Relaxed structures: Sc4Rh2PdZn

In Sc4Rh2PdZn, one Sc atom in 16 (next to 1 Pd, 4 Rh and 3 Zn) was replaced by Ti, Zr or Ta. All runs used one cell of 32 atoms, in which the atoms and the lattice relaxed.

Sc4Rh2PdZn (R-3m), relaxed in r2SCAN:
{"group": "R-3m", "cell": {"a": 4.602, "c": 22.673}, "sites": [["Pd", "3a", 0, 0, 0], ["Rh", "6c", 0, 0, 0.2498], ["Sc", "6c", 0, 0, 0.1241], ["Sc", "6c", 0, 0, 0.3744], ["Zn", "3b", 0, 0, 0.5]]}

Sc4Rh2PdZn (R-3m), relaxed in PBEsol:
{"group": "R-3m", "cell": {"a": 4.566, "c": 22.484}, "sites": [["Pd", "3a", 0, 0, 0], ["Rh", "6c", 0, 0, 0.25], ["Sc", "6c", 0, 0, 0.1241], ["Sc", "6c", 0, 0, 0.3744], ["Zn", "3b", 0, 0, 0.5]]}

Sc4Rh2PdZn (R-3m), relaxed in HSE06:
{"group": "R-3m", "cell": {"a": 4.605, "c": 22.727}, "sites": [["Pd", "3a", 0, 0, 0], ["Rh", "6c", 0, 0, 0.2501], ["Sc", "6c", 0, 0, 0.1238], ["Sc", "6c", 0, 0, 0.3743], ["Zn", "3b", 0, 0, 0.5]]}

Sc4Rh2PdZn (R-3m), relaxed in HISS:
{"group": "R-3m", "cell": {"a": 4.6, "c": 22.692}, "sites": [["Pd", "3a", 0, 0, 0], ["Rh", "6c", 0, 0, 0.2503], ["Sc", "6c", 0, 0, 0.1239], ["Sc", "6c", 0, 0, 0.3744], ["Zn", "3b", 0, 0, 0.5]]}

Ti substituting for Sc (next to 1 Pd, 4 Rh and 3 Zn) in Sc4Rh2PdZn (R-3m), 1 in 16, relaxed in r2SCAN:
{"group": "R3m", "cell": {"a": 9.183, "c": 22.613}, "sites": [["Pd", "3a", 0, 0, 0.4988], ["Pd", "9b", 0.1689, 0.3378, 0.8327], ["Rh", "3a", 0, 0, 0.2558], ["Rh", "3a", 0, 0, 0.7504], ["Rh", "9b", 0.1668, 0.3336, 0.5833], ["Rh", "9b", 0.1744, 0.3489, 0.0809], ["Sc", "3a", 0, 0, 0.1253], ["Sc", "3a", 0, 0, 0.6254], ["Sc", "3a", 0, 0, 0.874], ["Sc", "9b", 0.0005, 0.5002, 0.1257], ["Sc", "9b", 0.0006, 0.5003, 0.3755], ["Sc", "9b", 0.0011, 0.5005, 0.624], ["Sc", "9b", 0.1672, 0.3345, 0.2082], ["Ti", "3a", 0, 0, 0.3759], ["Zn", "3a", 0, 0, 0.9997], ["Zn", "9b", 0.0109, 0.5055, 0.0014]]}

Ti substituting for Sc (next to 1 Pd, 4 Rh and 3 Zn) in Sc4Rh2PdZn (R-3m), 1 in 16, relaxed in PBEsol:
{"group": "R3m", "cell": {"a": 9.112, "c": 22.426}, "sites": [["Pd", "3a", 0, 0, 0.0012], ["Pd", "9b", 0.0044, 0.5022, 0.0006], ["Rh", "3a", 0, 0, 0.2445], ["Rh", "3a", 0, 0, 0.7496], ["Rh", "9b", 0, 0.5, 0.2502], ["Rh", "9b", 0.0154, 0.5077, 0.7522], ["Sc", "3a", 0, 0, 0.3747], ["Sc", "3a", 0, 0, 0.626], ["Sc", "3a", 0, 0, 0.8747], ["Sc", "9b", 0.0011, 0.5005, 0.6252], ["Sc", "9b", 0.1667, 0.3334, 0.7076], ["Sc", "9b", 0.167, 0.334, 0.4578], ["Sc", "9b", 0.1672, 0.3345, 0.2094], ["Ti", "3a", 0, 0, 0.124], ["Zn", "3a", 0, 0, 0.5002], ["Zn", "9b", 0.172, 0.3439, 0.832]]}

Ti substituting for Sc (next to 1 Pd, 4 Rh and 3 Zn) in Sc4Rh2PdZn (R-3m), 1 in 16, relaxed in HSE06:
{"group": "R3m", "cell": {"a": 9.19, "c": 22.648}, "sites": [["Pd", "3a", 0, 0, 0.4987], ["Pd", "9b", 0.1689, 0.3378, 0.8327], ["Rh", "3a", 0, 0, 0.2552], ["Rh", "3a", 0, 0, 0.7507], ["Rh", "9b", 0.1668, 0.3337, 0.583], ["Rh", "9b", 0.1745, 0.349, 0.0811], ["Sc", "3a", 0, 0, 0.1256], ["Sc", "3a", 0, 0, 0.6252], ["Sc", "3a", 0, 0, 0.8738], ["Sc", "9b", 0.0006, 0.5003, 0.3758], ["Sc", "9b", 0.0008, 0.5004, 0.6238], ["Sc", "9b", 0.001, 0.5005, 0.1258], ["Sc", "9b", 0.1673, 0.3346, 0.208], ["Ti", "3a", 0, 0, 0.3761], ["Zn", "3a", 0, 0, 0.9996], ["Zn", "9b", 0.0112, 0.5056, 0.0015]]}

Ti substituting for Sc (next to 1 Pd, 4 Rh and 3 Zn) in Sc4Rh2PdZn (R-3m), 1 in 16, relaxed in HISS:
{"group": "R3m", "cell": {"a": 9.176, "c": 22.621}, "sites": [["Pd", "3a", 0, 0, 0.0013], ["Pd", "9b", 0.0043, 0.5021, 0.0006], ["Rh", "3a", 0, 0, 0.245], ["Rh", "3a", 0, 0, 0.7491], ["Rh", "9b", 0.0006, 0.5003, 0.2505], ["Rh", "9b", 0.0151, 0.5075, 0.752], ["Sc", "3a", 0, 0, 0.3747], ["Sc", "3a", 0, 0, 0.6261], ["Sc", "3a", 0, 0, 0.8747], ["Sc", "9b", 0.0012, 0.5006, 0.6252], ["Sc", "9b", 0.1669, 0.3338, 0.4577], ["Sc", "9b", 0.1669, 0.3339, 0.2093], ["Sc", "9b", 0.1673, 0.3347, 0.7078], ["Ti", "3a", 0, 0, 0.124], ["Zn", "3a", 0, 0, 0.5006], ["Zn", "9b", 0.1725, 0.345, 0.8317]]}

Zr substituting for Sc (next to 1 Pd, 4 Rh and 3 Zn) in Sc4Rh2PdZn (R-3m), 1 in 16, relaxed in r2SCAN:
{"group": "R3m", "cell": {"a": 9.222, "c": 22.681}, "sites": [["Pd", "3a", 0, 0, 0.4996], ["Pd", "9b", 0.0031, 0.5016, 0.5003], ["Rh", "3a", 0, 0, 0.2502], ["Rh", "3a", 0, 0, 0.7473], ["Rh", "9b", 0.0001, 0.5001, 0.7498], ["Rh", "9b", 0.0063, 0.5031, 0.2508], ["Sc", "3a", 0, 0, 0.1256], ["Sc", "3a", 0, 0, 0.3758], ["Sc", "3a", 0, 0, 0.8744], ["Sc", "9b", 0.0006, 0.5003, 0.1255], ["Sc", "9b", 0.0024, 0.5012, 0.8739], ["Sc", "9b", 0.1667, 0.3333, 0.9576], ["Sc", "9b", 0.1676, 0.3352, 0.7096], ["Zn", "3a", 0, 0, 0.9999], ["Zn", "9b", 0.0014, 0.5007, 0.0002], ["Zr", "3a", 0, 0, 0.6244]]}

Zr substituting for Sc (next to 1 Pd, 4 Rh and 3 Zn) in Sc4Rh2PdZn (R-3m), 1 in 16, relaxed in PBEsol:
{"group": "R3m", "cell": {"a": 9.148, "c": 22.495}, "sites": [["Pd", "3a", 0, 0, 0.5004], ["Pd", "9b", 0.1682, 0.3364, 0.833], ["Rh", "3a", 0, 0, 0.2524], ["Rh", "3a", 0, 0, 0.7499], ["Rh", "9b", 0.1667, 0.3334, 0.5834], ["Rh", "9b", 0.1698, 0.3396, 0.0828], ["Sc", "3a", 0, 0, 0.1256], ["Sc", "3a", 0, 0, 0.6242], ["Sc", "3a", 0, 0, 0.8743], ["Sc", "9b", 0.0018, 0.5009, 0.6237], ["Sc", "9b", 0.1667, 0.3334, 0.7091], ["Sc", "9b", 0.1669, 0.3339, 0.2079], ["Sc", "9b", 0.1678, 0.3357, 0.4594], ["Zn", "3a", 0, 0, 0], ["Zn", "9b", 0.1674, 0.3349, 0.3331], ["Zr", "3a", 0, 0, 0.3756]]}

Zr substituting for Sc (next to 1 Pd, 4 Rh and 3 Zn) in Sc4Rh2PdZn (R-3m), 1 in 16, relaxed in HSE06:
{"group": "R3m", "cell": {"a": 9.228, "c": 22.718}, "sites": [["Pd", "3a", 0, 0, 0.5002], ["Pd", "9b", 0.1682, 0.3365, 0.833], ["Rh", "3a", 0, 0, 0.2527], ["Rh", "3a", 0, 0, 0.7502], ["Rh", "9b", 0.1667, 0.3334, 0.5832], ["Rh", "9b", 0.1701, 0.3401, 0.0829], ["Sc", "3a", 0, 0, 0.1259], ["Sc", "3a", 0, 0, 0.6239], ["Sc", "3a", 0, 0, 0.8741], ["Sc", "9b", 0.0016, 0.5008, 0.6235], ["Sc", "9b", "1/6", 0.3333, 0.7094], ["Sc", "9b", 0.167, 0.334, 0.2077], ["Sc", "9b", 0.1677, 0.3354, 0.4595], ["Zn", "3a", 0, 0, 0], ["Zn", "9b", 0.1671, 0.3343, 0.3331], ["Zr", "3a", 0, 0, 0.3758]]}

Zr substituting for Sc (next to 1 Pd, 4 Rh and 3 Zn) in Sc4Rh2PdZn (R-3m), 1 in 16, relaxed in HISS:
{"group": "R3m", "cell": {"a": 9.217, "c": 22.687}, "sites": [["Pd", "3a", 0, 0, 0.0001], ["Pd", "9b", 0.1682, 0.3363, 0.3331], ["Rh", "3a", 0, 0, 0.2503], ["Rh", "3a", 0, 0, 0.7524], ["Rh", "9b", 0.1667, 0.3334, 0.0831], ["Rh", "9b", 0.1698, 0.3397, 0.583], ["Sc", "3a", 0, 0, 0.1241], ["Sc", "3a", 0, 0, 0.3743], ["Sc", "3a", 0, 0, 0.6257], ["Sc", "9b", 0, 0.5, 0.8759], ["Sc", "9b", 0.0016, 0.5008, 0.1237], ["Sc", "9b", 0.167, 0.334, 0.7078], ["Sc", "9b", 0.1677, 0.3353, 0.9594], ["Zn", "3a", 0, 0, 0.5], ["Zn", "9b", 0.1671, 0.3342, 0.8331], ["Zr", "3a", 0, 0, 0.8757]]}

Ta substituting for Sc (next to 1 Pd, 4 Rh and 3 Zn) in Sc4Rh2PdZn (R-3m), 1 in 16, relaxed in r2SCAN:
{"group": "R3m", "cell": {"a": 9.207, "c": 22.628}, "sites": [["Pd", "3a", 0, 0, 0.5004], ["Pd", "9b", 0.0068, 0.5034, 0.5008], ["Rh", "3a", 0, 0, 0.2497], ["Rh", "3a", 0, 0, 0.742], ["Rh", "9b", 0, 0.5, 0.7499], ["Rh", "9b", 0.0209, 0.5104, 0.2529], ["Sc", "3a", 0, 0, 0.1261], ["Sc", "3a", 0, 0, 0.3745], ["Sc", "3a", 0, 0, 0.8746], ["Sc", "9b", 0.0016, 0.5008, 0.8739], ["Sc", "9b", 0.0017, 0.5008, 0.1252], ["Sc", "9b", 0.1668, 0.3336, 0.9578], ["Sc", "9b", 0.1679, 0.3358, 0.7096], ["Ta", "3a", 0, 0, 0.6244], ["Zn", "3a", 0, 0, 0.0002], ["Zn", "9b", 0.1702, 0.3403, 0.3325]]}

Ta substituting for Sc (next to 1 Pd, 4 Rh and 3 Zn) in Sc4Rh2PdZn (R-3m), 1 in 16, relaxed in PBEsol:
{"group": "R3m", "cell": {"a": 9.136, "c": 22.445}, "sites": [["Pd", "3a", 0, 0, 0.5004], ["Pd", "9b", 0.0066, 0.5033, 0.5008], ["Rh", "3a", 0, 0, 0.2497], ["Rh", "3a", 0, 0, 0.7426], ["Rh", "9b", 0.0198, 0.5099, 0.2524], ["Rh", "9b", 0.1668, 0.3336, 0.0834], ["Sc", "3a", 0, 0, 0.1261], ["Sc", "3a", 0, 0, 0.3747], ["Sc", "3a", 0, 0, 0.8746], ["Sc", "9b", 0.0015, 0.5008, 0.1253], ["Sc", "9b", 0.0019, 0.5009, 0.8739], ["Sc", "9b", 0.1667, 0.3335, 0.9578], ["Sc", "9b", 0.1679, 0.3357, 0.7096], ["Ta", "3a", 0, 0, 0.6243], ["Zn", "3a", 0, 0, 0.0002], ["Zn", "9b", 0.1697, 0.3394, 0.3326]]}

Ta substituting for Sc (next to 1 Pd, 4 Rh and 3 Zn) in Sc4Rh2PdZn (R-3m), 1 in 16, relaxed in HSE06:
{"group": "R3m", "cell": {"a": 9.216, "c": 22.657}, "sites": [["Pd", "3a", 0, 0, 0.9996], ["Pd", "9b", 0.17, 0.34, 0.3325], ["Rh", "3a", 0, 0, 0.2505], ["Rh", "3a", 0, 0, 0.7578], ["Rh", "9b", 0.1667, 0.3335, 0.0831], ["Rh", "9b", 0.1773, 0.3545, 0.5809], ["Sc", "3a", 0, 0, 0.1253], ["Sc", "3a", 0, 0, 0.3736], ["Sc", "3a", 0, 0, 0.6256], ["Sc", "9b", 0.002, 0.501, 0.1236], ["Sc", "9b", 0.1667, 0.3333, 0.209], ["Sc", "9b", 0.1671, 0.3343, 0.9595], ["Sc", "9b", 0.1676, 0.3352, 0.708], ["Ta", "3a", 0, 0, 0.8757], ["Zn", "3a", 0, 0, 0.4993], ["Zn", "9b", 0.0066, 0.5033, 0.5009]]}

Ta substituting for Sc (next to 1 Pd, 4 Rh and 3 Zn) in Sc4Rh2PdZn (R-3m), 1 in 16, relaxed in HISS:
{"group": "R3m", "cell": {"a": 9.201, "c": 22.63}, "sites": [["Pd", "3a", 0, 0, 0.4995], ["Pd", "9b", 0.1699, 0.3398, 0.8325], ["Rh", "3a", 0, 0, 0.2575], ["Rh", "3a", 0, 0, 0.7508], ["Rh", "9b", 0.1669, 0.3337, 0.583], ["Rh", "9b", 0.177, 0.3539, 0.0811], ["Sc", "3a", 0, 0, 0.1253], ["Sc", "3a", 0, 0, 0.6255], ["Sc", "3a", 0, 0, 0.8737], ["Sc", "9b", 0.0018, 0.5009, 0.6238], ["Sc", "9b", 0.1667, 0.3334, 0.7089], ["Sc", "9b", 0.167, 0.3339, 0.4593], ["Sc", "9b", 0.1675, 0.3351, 0.2081], ["Ta", "3a", 0, 0, 0.3756], ["Zn", "3a", 0, 0, 0.999], ["Zn", "9b", 0.0072, 0.5036, 0.001]]}
